Relaxed structures: YCu2As2

Films of YCu2As2 with (11-20) faces were cut to different thicknesses. Each has the bulk's composition, and bare surfaces. Indices refer to the conventional cell of the ordered crystal (P-3m1). The in-plane lattice was held at the bulk's, and all atoms relaxed.

The (11-20) surface of YCu2As2 (P-3m1), 4.0 Å film, relaxed in r2SCAN:
10
Lattice="6.5387 0 0 0 7.0146 0 0 0 15.0131" pbc="T T F"
As 1.638 1.19 6.373
As 4.901 5.824 6.373
Y 0 3.507 6.705
Cu 3.995 0.952 6.936
Cu 2.544 6.062 6.936
Cu 2.544 2.555 8.077
Cu 3.995 4.46 8.077
Y 0 0 8.308
As 4.901 2.317 8.64
As 1.638 4.698 8.64

The (11-20) surface of YCu2As2 (P-3m1), 4.0 Å film, relaxed in PBEsol:
10
Lattice="6.4262 0 0 0 6.9748 0 0 0 15.0131" pbc="T T F"
As 1.599 1.175 6.358
As 4.827 5.8 6.358
Y 0 3.487 6.697
Cu 3.945 0.954 6.936
Cu 2.481 6.02 6.936
Cu 2.481 2.533 8.077
Cu 3.945 4.442 8.077
Y 0 0 8.316
As 4.827 2.313 8.655
As 1.599 4.662 8.655

The (11-20) surface of YCu2As2 (P-3m1), 6.0 Å film, relaxed in r2SCAN:
15
Lattice="6.5387 0 0 0 7.0146 0 0 0 17.0261" pbc="T T F"
As 1.627 1.194 6.365
As 4.911 5.82 6.365
Y 0 3.507 6.58
Cu 3.985 0.953 6.909
Cu 2.553 6.062 6.909
Y 0 0 8.513
Cu 2.31 2.184 8.513
As 4.84 2.451 8.513
As 1.699 4.564 8.513
Cu 4.229 4.831 8.513
Cu 3.985 0.953 10.117
Cu 2.553 6.062 10.117
Y 0 3.507 10.446
As 1.627 1.194 10.661
As 4.911 5.82 10.661

The (11-20) surface of YCu2As2 (P-3m1), 6.0 Å film, relaxed in PBEsol:
15
Lattice="6.4262 0 0 0 6.9748 0 0 0 17.0261" pbc="T T F"
As 1.586 1.175 6.355
As 4.841 5.8 6.355
Y 0 3.487 6.589
Cu 3.936 0.952 6.923
Cu 2.491 6.023 6.923
Y 0 0 8.513
Cu 2.232 2.136 8.513
As 4.737 2.467 8.513
As 1.689 4.508 8.513
Cu 4.194 4.838 8.513
Cu 3.936 0.952 10.103
Cu 2.491 6.023 10.103
Y 0 3.487 10.438
As 1.586 1.175 10.671
As 4.841 5.8 10.671

The (11-20) surface of YCu2As2 (P-3m1), 8.1 Å film, relaxed in r2SCAN:
20
Lattice="6.5387 0 0 0 7.0146 0 0 0 19.0392" pbc="T T F"
As 1.657 1.214 6.369
As 4.882 5.801 6.369
Y 0 3.507 6.614
Cu 3.989 0.951 6.875
Cu 2.549 6.064 6.875
Y 0 0 8.425
Cu 2.355 2.238 8.475
As 4.837 2.405 8.499
As 1.702 4.61 8.499
Cu 4.183 4.776 8.475
As 1.702 1.103 10.541
As 4.837 5.912 10.541
Cu 4.183 1.269 10.564
Y 0 3.507 10.614
Cu 2.355 5.746 10.564
Cu 2.549 2.557 12.164
Cu 3.989 4.458 12.164
Y 0 0 12.426
As 4.882 2.294 12.671
As 1.657 4.721 12.671

The (11-20) surface of YCu2As2 (P-3m1), 8.1 Å film, relaxed in PBEsol:
20
Lattice="6.4262 0 0 0 6.9748 0 0 0 19.0392" pbc="T T F"
As 1.611 1.194 6.364
As 4.815 5.78 6.364
Y 0 3.487 6.63
Cu 3.937 0.952 6.887
Cu 2.49 6.023 6.887
Y 0 0 8.44
Cu 2.274 2.204 8.477
As 4.743 2.407 8.512
As 1.683 4.568 8.512
Cu 4.152 4.771 8.477
As 1.683 1.08 10.527
As 4.743 5.895 10.527
Cu 4.152 1.284 10.563
Y 0 3.487 10.599
Cu 2.274 5.691 10.563
Cu 2.49 2.536 12.152
Cu 3.937 4.439 12.152
Y 0 0 12.409
As 4.815 2.293 12.675
As 1.611 4.682 12.675
